Relaxed structures: CuInO2

The amount of N in CuInO2 was varied, by putting it in place of one O atom in cells of 32 and 8 atoms. In each cell the atoms and the lattice relaxed.

CuInO2 (P63/mmc), relaxed in LDA (Quantum ESPRESSO):
{"group": "P6_3/mmc", "cell": {"a": 3.262, "c": 11.401}, "sites": [["Cu", "2c", "1/3", "2/3", 0.25], ["In", "2a", 0, 0, 0], ["O", "4f", "1/3", "2/3", 0.092]]}

N substituting for O in CuInO2 (P63/mmc), 6.25% N, spin-polarized, relaxed in LDA (Quantum ESPRESSO):
{"group": "P3m1", "cell": {"a": 6.526, "c": 11.421}, "sites": [["Cu", "1a", 0, 0, 0.2493], ["Cu", "1c", "2/3", "1/3", 0.753], ["Cu", "3d", 0.0028, 0.5014, 0.2498], ["Cu", "3d", 0.1729, 0.3458, 0.7484], ["In", "1b", "1/3", "2/3", 0.4974], ["In", "1b", "1/3", "2/3", 0.9992], ["In", "3d", 0.3287, 0.1643, 0.0028], ["In", "3d", 0.3337, 0.1669, 0.5006], ["N", "1a", 0, 0, 0.095], ["O", "1a", 0, 0, 0.4086], ["O", "1c", "2/3", "1/3", 0.5942], ["O", "1c", "2/3", "1/3", 0.911], ["O", "3d", 0.0027, 0.5014, 0.093], ["O", "3d", 0.1676, 0.3353, 0.5907], ["O", "3d", 0.1693, 0.3385, 0.9044], ["O", "3d", 0.5009, 0.0018, 0.4077]]}

N substituting for O in CuInO2 (P63/mmc), 25% N, spin-polarized, relaxed in LDA (Quantum ESPRESSO):
8
Lattice="3.2616 0 0 -1.6308 2.8246 0 0 0 11.4667" pbc="T T T"
In 0 0 0.029
N 0 1.883 1.12
Cu 0 1.883 2.86
O 0 1.883 4.675
In 0 0 5.734
O 1.631 0.942 6.775
Cu 1.631 0.942 8.582
O 1.631 0.942 10.357
